Tetragonal CoCuGa2 from first principles

This crystal was derived from CoCuAl2 (Imm2) by replacing Al by Ga.

We optimised the atoms and lattice with plane-wave PBEsol in our DFT code, keeping the symmetry. For comparison we relaxed it with the hybrid HSE06 (our DFT code), the machine-learned potential MACE-MPA-0 and r2SCAN (our DFT code).

Computing times, on virtual CPUs of a shared AMD EPYC server
Method | k-points | One run
PBEsol (our DFT code) | 11×11×11 | 53 s on 1 CPU
r2SCAN (our DFT code) | 11×11×11 | 45 s on 1 CPU
HSE12s (our DFT code) | 9×9×9 | 95 s on 4 CPUs
HSE06 (our DFT code) | 9×9×9 | 66 s on 4 CPUs
RPA@r2SCAN (VASP) | n/a | not given
MACE-MPA-0 | n/a | under 1 s on 1 CPU
One run is the wall time to compute the 4-atom cell from scratch, at fixed geometry with those k-points, plus any analysis of its bands, orbitals and charges, which differs between methods. The RPA's time for a cell covers about twenty starts of its program, on the primitive cell and several k-meshes, which count as one run.

The properties listed below are for a state with no moment on Co. The Fermi velocity is from interpolated bands, which at times puts it 10 to 20% too low. HSE06 tends to make a metal's bands too wide and its moments too large, so a GGA is often nearer to measurement. The density of states is a broadened average over interpolated bands, and can be 20% or more from the value at the Fermi level itself.

Formation energy (eV/atom): PBEsol gives −0.177, HSE06 gives −0.005, MACE-MPA-0 gives −0.138, r2SCAN gives −0.070
Volume per atom (Å³): PBEsol gives 12.25, HSE06 gives 12.48, MACE-MPA-0 gives 12.78, r2SCAN gives 12.35
Bulk modulus (GPa): PBEsol gives 159, MACE-MPA-0 gives 133, r2SCAN gives 158
Density of states at E_F (states/eV per atom): PBEsol gives 0.37, HSE06 gives 0.22, r2SCAN gives 0.34
Shear modulus (GPa): PBEsol gives 54, MACE-MPA-0 gives 44, r2SCAN gives 55
Highest phonon at Γ (cm⁻¹): PBEsol gives 238, HSE06 gives 234, MACE-MPA-0 gives 209, r2SCAN gives 237
Mean Fermi velocity (10⁵ m/s): PBEsol gives 4.9, HSE06 gives 7.2, r2SCAN gives 5.2

It has no band gap in PBEsol, and the states at the Fermi level are mainly Co d and Ga p. It has none in HSE12s or HSE06 either.

At 0 K, PBEsol finds no imaginary vibration at the zone centre. The RPA's numerical error is about 5 meV per atom in a crystal with a clear gap and 15 in one without, or at times three times that, so it doesn't resolve smaller differences. Its formation energies count from magnetic elements whose own energies can be 0.1 to 0.2 eV per atom off. In RPA@r2SCAN (VASP), at the PBEsol geometry and so with some strain energy, this crystal's formation energy from the elements is −0.123 eV/atom.

Tetragonal, I-4m2 (No. 119), with a = 3.517 Å, c = 7.925 Å
Ga 2b (0, 0, 1/2), 2d (1/2, 0, 1/4)
Co 2a (0, 0, 0)
Cu 2c (0, 1/2, 1/4)